Relaxed structures: LaTi3Si4

Biaxial strain was applied to LaTi3Si4 in the (010) plane. Positive strain is tensile. Indices refer to the conventional cell of the ordered crystal (Pm). The atoms and the rest of the lattice relaxed, so that the only stress is the imposed one.

LaTi3Si4 (Pm), -1.2% biaxial strain in the (010) plane, relaxed in r2SCAN (VASP):
{"group": "Pm", "cell": {"a": 5.139, "b": 3.728, "c": 7.324, "beta": 92.07}, "sites": [["La", "1a", 0.3674, 0, 0.3151], ["Si", "1a", 0.6483, 0, 0.9436], ["Si", "1a", 0.8602, 0, 0.4935], ["Si", "1b", 0.1376, 0.5, 0.5763], ["Si", "1b", 0.3617, 0.5, 0.0092], ["Ti", "1a", 0.1164, 0, 0.8239], ["Ti", "1b", 0.6294, 0.5, 0.6987], ["Ti", "1b", 0.879, 0.5, 0.1396]]}

LaTi3Si4 (Pm), -1.2% biaxial strain in the (010) plane, relaxed in LDA (VASP):
{"group": "Pm", "cell": {"a": 5.118, "b": 3.693, "c": 7.054, "beta": 92.56}, "sites": [["La", "1a", 0.3638, 0, 0.3155], ["Si", "1a", 0.6554, 0, 0.9456], ["Si", "1a", 0.8579, 0, 0.4855], ["Si", "1b", 0.1375, 0.5, 0.5738], ["Si", "1b", 0.3606, 0.5, 0.0064], ["Ti", "1a", 0.1167, 0, 0.8212], ["Ti", "1b", 0.6321, 0.5, 0.6916], ["Ti", "1b", 0.876, 0.5, 0.1605]]}

LaTi3Si4 (Pm), -2.4% biaxial strain in the (010) plane, relaxed in r2SCAN (VASP):
{"group": "Pm", "cell": {"a": 5.077, "b": 3.762, "c": 7.235, "beta": 92.07}, "sites": [["La", "1a", 0.3651, 0, 0.3135], ["Si", "1a", 0.6514, 0, 0.9442], ["Si", "1a", 0.8579, 0, 0.4942], ["Si", "1b", 0.1364, 0.5, 0.5735], ["Si", "1b", 0.3612, 0.5, 0.0088], ["Ti", "1a", 0.1205, 0, 0.8218], ["Ti", "1b", 0.6297, 0.5, 0.6974], ["Ti", "1b", 0.8779, 0.5, 0.1467]]}

LaTi3Si4 (Pm), -2.4% biaxial strain in the (010) plane, relaxed in LDA (VASP):
{"group": "Pm", "cell": {"a": 5.056, "b": 3.734, "c": 6.968, "beta": 92.56}, "sites": [["La", "1a", 0.3613, 0, 0.3141], ["Si", "1a", 0.6572, 0, 0.9452], ["Si", "1a", 0.8559, 0, 0.4874], ["Si", "1b", 0.1365, 0.5, 0.5721], ["Si", "1b", 0.3607, 0.5, 0.0066], ["Ti", "1a", 0.1211, 0, 0.8202], ["Ti", "1b", 0.6323, 0.5, 0.6908], ["Ti", "1b", 0.875, 0.5, 0.1635]]}

LaTi3Si4 (Pm), -3.6% biaxial strain in the (010) plane, relaxed in r2SCAN (VASP):
{"group": "Pm", "cell": {"a": 5.015, "b": 3.799, "c": 7.146, "beta": 92.07}, "sites": [["La", "1a", 0.3625, 0, 0.3118], ["Si", "1a", 0.6548, 0, 0.9446], ["Si", "1a", 0.8554, 0, 0.4951], ["Si", "1b", 0.1352, 0.5, 0.5707], ["Si", "1b", 0.3606, 0.5, 0.0084], ["Ti", "1a", 0.1248, 0, 0.8197], ["Ti", "1b", 0.63, 0.5, 0.6962], ["Ti", "1b", 0.8767, 0.5, 0.1535]]}

LaTi3Si4 (Pm), -3.6% biaxial strain in the (010) plane, relaxed in LDA (VASP):
{"group": "Pm", "cell": {"a": 4.994, "b": 3.777, "c": 6.882, "beta": 92.56}, "sites": [["La", "1a", 0.3584, 0, 0.3127], ["Si", "1a", 0.6592, 0, 0.9449], ["Si", "1a", 0.8538, 0, 0.4894], ["Si", "1b", 0.1357, 0.5, 0.5706], ["Si", "1b", 0.3606, 0.5, 0.0068], ["Ti", "1a", 0.1255, 0, 0.8193], ["Ti", "1b", 0.6326, 0.5, 0.6899], ["Ti", "1b", 0.8741, 0.5, 0.1663]]}

LaTi3Si4 (Pm), -3.6% biaxial strain in the (010) plane, other dimensions held, relaxed in r2SCAN (VASP):
{"group": "Pm", "cell": {"a": 5.015, "b": 3.697, "c": 7.146, "beta": 92.07}, "sites": [["La", "1a", 0.364, 0, 0.3124], ["Si", "1a", 0.6546, 0, 0.9457], ["Si", "1a", 0.8558, 0, 0.4909], ["Si", "1b", 0.1365, 0.5, 0.5714], ["Si", "1b", 0.3605, 0.5, 0.0078], ["Ti", "1a", 0.1217, 0, 0.8193], ["Ti", "1b", 0.6296, 0.5, 0.6952], ["Ti", "1b", 0.8773, 0.5, 0.1574]]}

LaTi3Si4 (Pm), -3.6% biaxial strain in the (010) plane, other dimensions held, relaxed in LDA (VASP):
{"group": "Pm", "cell": {"a": 4.994, "b": 3.653, "c": 6.882, "beta": 92.56}, "sites": [["La", "1a", 0.3612, 0, 0.3139], ["Si", "1a", 0.6577, 0, 0.946], ["Si", "1a", 0.8551, 0, 0.4851], ["Si", "1b", 0.1374, 0.5, 0.5723], ["Si", "1b", 0.3606, 0.5, 0.0059], ["Ti", "1a", 0.1201, 0, 0.8201], ["Ti", "1b", 0.6322, 0.5, 0.6894], ["Ti", "1b", 0.8757, 0.5, 0.1672]]}
